Relaxed structures: Ti3MoCo2Cu2

In Ti3MoCo2Cu2, every Ti atom was replaced by Zr, Nb or Ta. Each began in the structure of Ti3MoCo2Cu2, and the atoms and the lattice relaxed within its symmetry.

Ti3MoCo2Cu2 (P4mm), relaxed in HSE06:
{"group": "P4mm", "cell": {"a": 4.265, "c": 5.884}, "sites": [["Co", "2c", 0, 0.5, 0.1254], ["Cu", "1a", 0, 0, 0.8946], ["Cu", "1b", 0.5, 0.5, 0.8841], ["Mo", "1a", 0, 0, 0.3581], ["Ti", "1b", 0.5, 0.5, 0.3311], ["Ti", "2c", 0, 0.5, 0.6406]]}

Zr3MoCo2Cu2 (P4mm), relaxed in PBEsol:
{"group": "P4mm", "cell": {"a": 4.447, "c": 6.187}, "sites": [["Co", "2c", 0, 0.5, 0.1204], ["Cu", "1a", 0, 0, 0.92], ["Cu", "1b", 0.5, 0.5, 0.893], ["Mo", "1a", 0, 0, 0.3371], ["Zr", "1b", 0.5, 0.5, 0.3176], ["Zr", "2c", 0, 0.5, 0.6458]]}

Ta3MoCo2Cu2 (P4mm), spin-polarized, relaxed in PBEsol:
{"group": "P4mm", "cell": {"a": 4.404, "c": 5.766}, "sites": [["Co", "2c", 0, 0.5, 0.1184], ["Cu", "1a", 0, 0, 0.9004], ["Cu", "1b", 0.5, 0.5, 0.8875], ["Mo", "1a", 0, 0, 0.3475], ["Ta", "1b", 0.5, 0.5, 0.3328], ["Ta", "2c", 0, 0.5, 0.6475]]}

Ta3MoCo2Cu2 (P4mm), spin-polarized, relaxed in HSE06:
{"group": "P4mm", "cell": {"a": 4.532, "c": 5.683}, "sites": [["Co", "2c", 0, 0.5, 0.1096], ["Cu", "1a", 0, 0, 0.8966], ["Cu", "1b", 0.5, 0.5, 0.883], ["Mo", "1a", 0, 0, 0.3715], ["Ta", "1b", 0.5, 0.5, 0.3383], ["Ta", "2c", 0, 0.5, 0.6457]]}

Zr3MoCo2Cu2 (P4mm), held on the lattice of Ti3MoCo2Cu2, relaxed in r2SCAN:
{"group": "P4mm", "cell": {"a": 4.289, "c": 5.823}, "sites": [["Co", "2c", 0, 0.5, 0.1154], ["Cu", "1a", 0, 0, 0.9127], ["Cu", "1b", 0.5, 0.5, 0.8932], ["Mo", "1a", 0, 0, 0.3404], ["Zr", "1b", 0.5, 0.5, 0.3258], ["Zr", "2c", 0, 0.5, 0.6486]]}

Zr3MoCo2Cu2 (P4mm), held on the lattice of Ti3MoCo2Cu2, relaxed in PBEsol:
{"group": "P4mm", "cell": {"a": 4.272, "c": 5.766}, "sites": [["Co", "2c", 0, 0.5, 0.1163], ["Cu", "1a", 0, 0, 0.9108], ["Cu", "1b", 0.5, 0.5, 0.8928], ["Mo", "1a", 0, 0, 0.3402], ["Zr", "1b", 0.5, 0.5, 0.328], ["Zr", "2c", 0, 0.5, 0.6478]]}
